Monoclinic VAg2 from first principles

This crystal was built from VAu2 (C2/m) by replacing Au by Ag.

How was it computed?
Structure relaxed by r2SCAN in the program VASP. Also run on that structure: MS-B86bl (VASP). Relaxed separately: PBEsol (VASP) and the machine-learned potential PET-OMAD-S.

Computing times, on virtual CPUs of a shared Intel Xeon server
Method | k-points | One run
r2SCAN (VASP) | 9×9×8 | not given
r2SCAN (GPAW) | 9×9×8 | 5.6 min on 8 CPUs
PBEsol (VASP) | 9×9×8 | not given
MS-B86bl (VASP) | 9×9×8 | not given
LAK (VASP) | 9×9×8 | not given
PET-OMAD-S | n/a | under 1 s on 1 CPU
PBEsol+DMFT (w2dynamics) | 8×8×8 | not given
One run is the wall time to compute the 6-atom cell from scratch, at fixed geometry with those k-points, plus any analysis of its bands, orbitals and charges, which differs between methods. DMFT's k-points and times are for primitive cells, which can have fewer atoms, and one run covers its bands and all the iterations of its loop.

MS-B86bl is a meta-GGA “made simple”, meant for molecules on metals. The density of states is a broadened average over interpolated bands, and can be 20% or more from the value at the Fermi level itself.

Where are the atoms?
data_VAg2
_symmetry_space_group_name_H-M 'C2/m'
_symmetry_Int_Tables_number 12
_cell_length_a 4.993
_cell_length_b 8.512
_cell_length_c 5.043
_cell_angle_alpha 90
_cell_angle_beta 112.82
_cell_angle_gamma 90
loop_
_atom_site_label
_atom_site_fract_x
_atom_site_fract_y
_atom_site_fract_z
V1 0.1737 0 0.1781
Ag1 0.2295 0.335 0.261

What does the calculation predict?
Method | Formation energy (eV/atom) | Volume per atom (Å³) | Density of states within 0.4 eV of E_F (states/eV per atom)
r2SCAN | 0.368 | 16.46 | 0.58
PBEsol | 0.317 | 15.87 | 0.68
PET-OMAD-S | 0.318 | 15.92 | n/a
MS-B86bl | n/a | n/a | 0.63

It has no band gap in r2SCAN, and the states at the Fermi level are mainly V d. Dynamical mean-field theory (PBEsol+DMFT in w2dynamics; U = 4.9 eV and J = 0.64 eV on V d) describes the paramagnet at 600 K. Such results depend on U and J. The paramagnet is a Fermi liquid. It has a mass enhancement of 1.7 and unscreened d moments of up to 0.7 μB.

What is known of its stability?
At 0 K, PET-OMAD-S finds almost no stiffness against one strain. In r2SCAN it is unstable against its elements.